Relaxed structures: CdS

In CdS, every S atom was replaced by Se or Te. Each began in the structure of CdS, and the atoms and the lattice relaxed within its symmetry.

CdSe (F-43m), held on the lattice of CdS, relaxed in PBE (VASP):
{"group": "F-43m", "cell": {"a": 5.932}, "sites": [["Cd", "4a", 0, 0, 0], ["Se", "4c", 0.25, 0.25, 0.25]]}
